Relaxed structures from a DFT study of In on Al's site in AlSb (F-43m)

They can include metastable forms and reference structures, such as a clean host or a free molecule. Learned potentials proposed many of the starting structures, and made any amorphous part.

A periodic cell (Al26InSb27), relaxed in r2SCAN+rVV10:
54
Lattice="9.2372 0 -9.2372 0 9.2372 -9.2372 9.2372 9.2372 0" pbc="T T T"
Sb 13.862 13.861 -16.932
Sb 16.885 16.878 -16.884
Sb 10.864 10.856 -16.845
Al 15.384 18.467 -15.384
Sb 10.773 7.699 -13.85
Sb 7.695 10.775 -13.859
Sb 13.858 10.78 -13.853
Sb 10.779 13.86 -13.852
Sb 16.933 13.862 -13.859
Sb 13.855 16.931 -13.856
Al 6.158 6.157 -12.315
Al 9.235 9.24 -12.313
Al 6.156 12.311 -12.316
Al 12.316 12.314 -12.316
Al 9.233 15.381 -12.324
Al 12.328 18.467 -12.326
Sb 16.853 10.847 -10.859
Sb 10.772 4.618 -10.774
Sb 7.695 7.7 -10.777
Sb 13.852 7.696 -10.773
Sb 4.615 10.775 -10.777
Sb 10.777 10.779 -10.776
Sb 7.697 13.852 -10.778
Sb 13.85 13.862 -10.779
Sb 10.826 16.878 -10.828
In 9.243 0.046 -9.231
Al 3.088 6.148 -9.231
Al 9.237 6.161 -9.237
Al 6.159 9.239 -9.237
Al 12.315 9.238 -9.235
Al 9.239 12.317 -9.234
Al 15.376 12.332 -9.238
Sb 7.699 4.618 -7.702
Sb 4.623 7.697 -7.699
Sb 10.777 7.698 -7.696
Sb 7.698 10.779 -7.696
Sb 13.858 10.775 -7.697
Sb 10.781 13.855 -7.693
Al 3.081 3.073 -6.155
Al 6.16 6.153 -6.159
Al 12.316 6.155 -6.159
Al 9.239 9.237 -6.158
Al 6.16 12.315 -6.157
Al 9.233 3.097 -6.138
Al 0.006 6.147 -6.147
Al 3.1 9.223 -6.136
Sb 4.618 4.619 -4.617
Sb 7.701 7.694 -4.622
Sb 10.778 10.774 -4.615
Al 3.077 6.154 -3.076
Al 6.141 9.22 -3.096
Al 9.238 12.331 -3.098
Al 3.098 3.098 0
Al 6.151 6.146 -0.005

A periodic cell (Al63InSb64), relaxed in r2SCAN+rVV10:
128
Lattice="-12.3163 0 12.3163 0 12.3163 12.3163 -12.3163 12.3163 0" pbc="T T T"
Al -9.216 9.224 0.007
Al -9.233 6.156 3.084
Al -12.309 9.224 3.099
Al -6.152 9.232 3.081
Al -9.217 12.311 3.099
Sb -4.619 4.619 4.613
Sb -7.697 7.699 4.624
Sb -10.778 10.782 4.627
Sb -13.857 13.856 4.611
Al -6.158 -0.001 6.159
Al -3.08 3.078 6.152
Al -12.317 6.16 6.16
Al -6.161 6.152 6.158
Al 0.001 6.157 6.156
Al -15.395 9.24 6.159
Al -9.24 9.237 6.163
Al -3.079 9.229 6.155
Al -12.318 12.326 6.16
Al -6.158 12.313 6.159
Sb -7.703 4.616 7.702
Sb -10.781 7.699 7.703
Sb -4.623 7.692 7.695
Sb -13.859 10.787 7.696
Sb -7.699 10.776 7.7
Sb -16.939 13.862 7.696
Sb -10.778 13.864 7.701
Sb -13.858 16.934 7.692
Al -6.165 3.076 9.241
Al -9.243 6.157 9.24
Al -3.083 6.152 9.234
Al -18.473 9.241 9.239
Al -12.322 9.245 9.236
Al -6.163 9.231 9.237
Al -0.004 9.216 9.221
Al -21.539 12.313 9.225
Al -15.397 12.326 9.238
Al -9.239 12.319 9.235
Al -3.099 12.304 9.216
Al -12.317 15.404 9.24
Al -6.162 15.395 9.234
Al -9.236 18.475 9.239
Sb -10.783 4.619 10.778
Sb -13.861 7.703 10.773
Sb -7.703 7.694 10.779
Sb -16.938 10.787 10.776
Sb -10.781 10.784 10.776
Sb -4.625 10.77 10.777
Sb -20.02 13.854 10.782
Sb -13.855 13.864 10.78
Sb -7.702 13.858 10.775
Sb -16.939 16.933 10.777
Sb -10.776 16.941 10.782
Sb -13.859 20.007 10.774
In -12.315 0.008 12.317
Al -9.224 3.1 12.316
Al -18.473 6.159 12.315
Al -12.319 6.166 12.313
Al -6.16 6.157 12.318
Al -15.398 9.245 12.312
Al -9.24 9.242 12.314
Al -3.095 9.218 12.312
Al -18.471 12.325 12.322
Al -12.313 12.326 12.32
Al -6.161 12.318 12.312
Al -15.393 15.403 12.32
Al -9.235 15.401 12.317
Al -12.313 18.481 12.32
Sb -13.854 4.62 13.849
Sb -4.615 13.852 13.85
Sb -16.929 7.697 13.852
Sb -10.776 7.703 13.854
Sb -20.003 10.777 13.86
Sb -13.856 10.783 13.853
Sb -7.699 10.78 13.852
Sb -23.022 13.924 13.929
Sb -16.928 13.862 13.861
Sb -10.77 13.864 13.861
Sb -20.008 16.942 13.86
Sb -13.85 16.94 13.859
Sb -7.692 16.936 13.858
Sb -16.942 20.005 13.856
Sb -10.77 20.015 13.862
Sb -13.919 23.022 13.919
Al -12.318 3.1 15.41
Al -15.392 6.156 15.391
Al -9.236 6.164 15.396
Al -12.318 9.24 15.392
Al -6.16 9.239 15.392
Al -15.394 12.317 15.398
Al -9.234 12.317 15.397
Al -3.094 12.314 15.407
Al -18.471 15.398 15.4
Al -12.314 15.399 15.399
Al -6.154 15.391 15.391
Al -15.393 18.476 15.397
Sb -13.853 7.694 16.93
Sb -16.932 10.774 16.936
Sb -10.774 10.775 16.931
Sb -20.005 13.857 16.944
Sb -13.85 13.854 16.935
Sb -7.694 13.858 16.936
Sb -23.089 16.942 16.941
Sb -16.929 16.938 16.936
Sb -10.773 16.935 16.942
Sb -20.01 20.017 16.934
Sb -13.854 20.01 16.943
Sb -16.942 23.093 16.94
Al -9.237 9.235 18.473
Al -12.315 12.31 18.472
Al -21.551 15.397 18.477
Al -15.394 15.393 18.472
Al -9.239 15.389 18.48
Al -18.472 18.477 18.474
Sb -13.855 10.768 20.009
Sb -10.78 13.848 20.017
Sb -16.942 13.855 20.006
Sb -20.013 16.94 20.014
Sb -13.858 16.942 20.006
Sb -23.092 20.004 20.006
Sb -16.936 20.021 20.013
Sb -20.009 23.092 20.007
Al -12.317 15.41 21.535
Al -15.398 18.478 21.55
Sb -13.928 13.918 23.02
Sb -23.029 23.021 23.03
Sb -16.942 16.941 23.089
Sb -20.007 20.009 23.093
Al -15.411 15.412 24.63

A periodic cell (Al26InSb27), relaxed in HSE06:
54
Lattice="9.2372 0 -9.2372 0 9.2372 -9.2372 9.2372 9.2372 0" pbc="T T T"
Sb 13.862 13.861 -16.932
Sb 16.885 16.878 -16.884
Sb 10.864 10.856 -16.845
Al 15.384 18.467 -15.384
Sb 10.773 7.699 -13.85
Sb 7.695 10.775 -13.859
Sb 13.858 10.78 -13.853
Sb 10.779 13.86 -13.852
Sb 16.933 13.862 -13.859
Sb 13.855 16.931 -13.856
Al 6.158 6.157 -12.315
Al 9.235 9.24 -12.313
Al 6.156 12.311 -12.316
Al 12.316 12.314 -12.316
Al 9.233 15.381 -12.324
Al 12.328 18.467 -12.326
Sb 16.853 10.847 -10.859
Sb 10.772 4.618 -10.774
Sb 7.695 7.7 -10.777
Sb 13.852 7.696 -10.773
Sb 4.615 10.775 -10.777
Sb 10.777 10.779 -10.776
Sb 7.697 13.852 -10.778
Sb 13.85 13.862 -10.779
Sb 10.826 16.878 -10.828
In 9.243 0.046 -9.231
Al 3.088 6.148 -9.231
Al 9.237 6.161 -9.237
Al 6.159 9.239 -9.237
Al 12.315 9.238 -9.235
Al 9.239 12.317 -9.234
Al 15.376 12.332 -9.238
Sb 7.699 4.618 -7.702
Sb 4.623 7.697 -7.699
Sb 10.777 7.698 -7.696
Sb 7.698 10.779 -7.696
Sb 13.858 10.775 -7.697
Sb 10.781 13.855 -7.693
Al 3.081 3.073 -6.155
Al 6.16 6.153 -6.159
Al 12.316 6.155 -6.159
Al 9.239 9.237 -6.158
Al 6.16 12.315 -6.157
Al 9.233 3.097 -6.138
Al 0.006 6.147 -6.147
Al 3.1 9.223 -6.136
Sb 4.618 4.619 -4.617
Sb 7.701 7.694 -4.622
Sb 10.778 10.774 -4.615
Al 3.077 6.154 -3.076
Al 6.141 9.22 -3.096
Al 9.238 12.331 -3.098
Al 3.098 3.098 0
Al 6.151 6.146 -0.005

A periodic cell (Al26InSb27), relaxed in DD-RSH-CAM:
54
Lattice="9.2372 0 -9.2372 0 9.2372 -9.2372 9.2372 9.2372 0" pbc="T T T"
Sb 13.862 13.861 -16.932
Sb 16.885 16.878 -16.884
Sb 10.864 10.856 -16.845
Al 15.384 18.467 -15.384
Sb 10.773 7.699 -13.85
Sb 7.695 10.775 -13.859
Sb 13.858 10.78 -13.853
Sb 10.779 13.86 -13.852
Sb 16.933 13.862 -13.859
Sb 13.855 16.931 -13.856
Al 6.158 6.157 -12.315
Al 9.235 9.24 -12.313
Al 6.156 12.311 -12.316
Al 12.316 12.314 -12.316
Al 9.233 15.381 -12.324
Al 12.328 18.467 -12.326
Sb 16.853 10.847 -10.859
Sb 10.772 4.618 -10.774
Sb 7.695 7.7 -10.777
Sb 13.852 7.696 -10.773
Sb 4.615 10.775 -10.777
Sb 10.777 10.779 -10.776
Sb 7.697 13.852 -10.778
Sb 13.85 13.862 -10.779
Sb 10.826 16.878 -10.828
In 9.243 0.046 -9.231
Al 3.088 6.148 -9.231
Al 9.237 6.161 -9.237
Al 6.159 9.239 -9.237
Al 12.315 9.238 -9.235
Al 9.239 12.317 -9.234
Al 15.376 12.332 -9.238
Sb 7.699 4.618 -7.702
Sb 4.623 7.697 -7.699
Sb 10.777 7.698 -7.696
Sb 7.698 10.779 -7.696
Sb 13.858 10.775 -7.697
Sb 10.781 13.855 -7.693
Al 3.081 3.073 -6.155
Al 6.16 6.153 -6.159
Al 12.316 6.155 -6.159
Al 9.239 9.237 -6.158
Al 6.16 12.315 -6.157
Al 9.233 3.097 -6.138
Al 0.006 6.147 -6.147
Al 3.1 9.223 -6.136
Sb 4.618 4.619 -4.617
Sb 7.701 7.694 -4.622
Sb 10.778 10.774 -4.615
Al 3.077 6.154 -3.076
Al 6.141 9.22 -3.096
Al 9.238 12.331 -3.098
Al 3.098 3.098 0
Al 6.151 6.146 -0.005
